Relaxed structures: FeAs2O

One point defect at a time was put into FeAs2O: O vacancy; Cu interstitial. The perfect cell has 32 atoms. Its lattice was held, and the atoms relaxed.

A neutral O vacancy in FeAs2O (Pmc21), 32-atom cell, spin-polarized, relaxed in r2SCAN+rVV10:
31
Lattice="-7.0017 0 -5.8895 7.0017 0 -5.8895 0 -7.4179 -5.8895" pbc="T T T"
As 0.152 -6.166 -14.184
As -1.733 -2.541 -12.316
As 1.749 -2.505 -12.249
Fe -3.258 -6.232 -11.841
Fe -0.032 -6.19 -11.803
Fe 3.535 -6.185 -11.805
As -5.25 -5.391 -11.175
As -0.014 -1.181 -11.218
O 1.752 -5.793 -11.085
O -1.664 -5.611 -10.995
O 5.167 -5.612 -10.995
As 1.75 -4.867 -9.475
As -1.831 -4.896 -9.272
As 5.333 -4.894 -9.273
Fe -3.518 -1.229 -8.737
Fe -0.027 -1.157 -8.712
Fe 3.526 -1.156 -8.711
As -3.653 -6.168 -8.295
As 0.005 -6.152 -8.331
As 3.497 -6.147 -8.33
O -5.251 -1.762 -8.076
O -1.763 -1.685 -8.075
O 1.749 -1.653 -8.133
O 5.261 -1.683 -8.073
As 1.75 -2.51 -6.462
As -1.77 -2.542 -6.428
Fe -0.24 -6.23 -5.954
As -3.488 -1.182 -5.328
As -0.014 -1.237 -5.341
As 3.514 -1.234 -5.341
Fe 0.016 -1.235 -2.847

A neutral O vacancy in FeAs2O (Pmc21), 32-atom cell, spin-polarized, relaxed in rVV10:
31
Lattice="-7.0581 0 -5.9777 7.0581 0 -5.9777 0 -7.3673 -5.9777" pbc="T T T"
As 0.196 -6.194 -14.353
As -1.729 -2.575 -12.502
As 1.765 -2.472 -12.376
Fe -3.208 -6.155 -12.082
Fe -0.04 -6.139 -11.968
Fe 3.572 -6.133 -11.97
As -5.293 -5.478 -11.547
O 1.765 -5.733 -11.288
As -0.039 -1.093 -11.344
O -1.671 -5.507 -11.166
O 5.201 -5.505 -11.165
As 1.764 -4.762 -9.651
As -1.893 -4.819 -9.375
As 5.424 -4.819 -9.374
Fe -3.548 -1.24 -8.87
Fe -0.016 -1.203 -8.853
Fe 3.542 -1.2 -8.851
As -3.725 -6.192 -8.375
As -0.006 -6.12 -8.445
As 3.535 -6.118 -8.444
O 1.763 -1.694 -8.275
O -5.293 -1.727 -8.194
O -1.774 -1.671 -8.217
O 5.301 -1.67 -8.216
As -1.802 -2.576 -6.525
As 1.765 -2.542 -6.505
Fe -0.32 -6.154 -6.105
As -0.03 -1.216 -5.372
As 3.558 -1.212 -5.373
As -3.49 -1.093 -5.366
Fe 0.019 -1.243 -2.89

A neutral Cu interstitial in FeAs2O (Pmc21), 32-atom cell, spin-polarized, relaxed in r2SCAN+rVV10:
33
Lattice="-7.0017 0 -5.8895 7.0017 0 -5.8895 0 -7.4179 -5.8895" pbc="T T T"
As 0 -6.189 -14.287
Fe -3.606 -6.156 -11.843
Fe -0.03 -6.199 -11.836
Fe 3.425 -6.249 -11.697
As -0.037 -1.265 -11.357
O -1.809 -5.799 -11.284
O 1.685 -5.68 -11.14
O 5.207 -5.725 -11.072
O -5.279 -5.63 -11.095
As -1.793 -4.766 -9.707
As 1.749 -4.752 -9.52
As 5.249 -4.862 -9.413
As -5.305 -4.806 -9.449
Fe -3.561 -1.189 -8.855
Fe -0.021 -1.231 -8.875
Fe 3.47 -1.144 -8.811
As 3.426 -6.121 -8.421
As -3.457 -6.05 -8.397
As -0.059 -5.993 -8.406
O 1.722 -1.663 -8.183
O -5.297 -1.645 -8.182
O -1.791 -1.622 -8.187
O 5.213 -1.634 -8.181
Cu -1.779 -4.725 -7.012
As -5.282 -2.566 -6.552
As 5.22 -2.569 -6.562
As 1.704 -2.565 -6.546
As -1.796 -2.431 -6.521
Fe 0.027 -6.296 -6.008
As 3.466 -1.299 -5.452
As -3.596 -1.215 -5.437
As 0.003 -1.241 -5.411
Fe -0.04 -1.095 -2.884

A neutral Cu interstitial in FeAs2O (Pmc21), 32-atom cell, spin-polarized, relaxed in rVV10:
33
Lattice="-7.0581 0 -5.9777 7.0581 0 -5.9777 0 -7.3673 -5.9777" pbc="T T T"
As 0.002 -6.168 -14.458
Fe -0.036 -6.068 -12.016
Fe -3.635 -6.047 -12.021
Fe 3.435 -6.185 -11.92
O -1.831 -5.707 -11.517
As -0.029 -1.253 -11.5
O 1.702 -5.598 -11.322
O -5.328 -5.519 -11.276
O 5.254 -5.717 -11.24
As -1.799 -4.725 -9.767
As 1.748 -4.71 -9.609
As 5.284 -4.804 -9.541
As -5.34 -4.721 -9.54
Fe -3.596 -1.203 -9.03
Fe -0.017 -1.24 -9.038
Fe 3.502 -1.203 -8.984
As -3.51 -6.095 -8.484
As -0.052 -6.065 -8.499
As 3.457 -6.125 -8.495
O 1.734 -1.678 -8.356
O -1.806 -1.583 -8.365
O -5.338 -1.664 -8.35
O 5.257 -1.662 -8.345
Cu -1.786 -4.691 -7.087
As -5.309 -2.588 -6.657
As 1.702 -2.583 -6.652
As 5.261 -2.601 -6.657
As -1.812 -2.366 -6.614
Fe 0.066 -6.238 -6.057
As 3.488 -1.27 -5.514
As -3.65 -1.13 -5.483
As 0.023 -1.14 -5.478
Fe -0.042 -1.191 -3.001
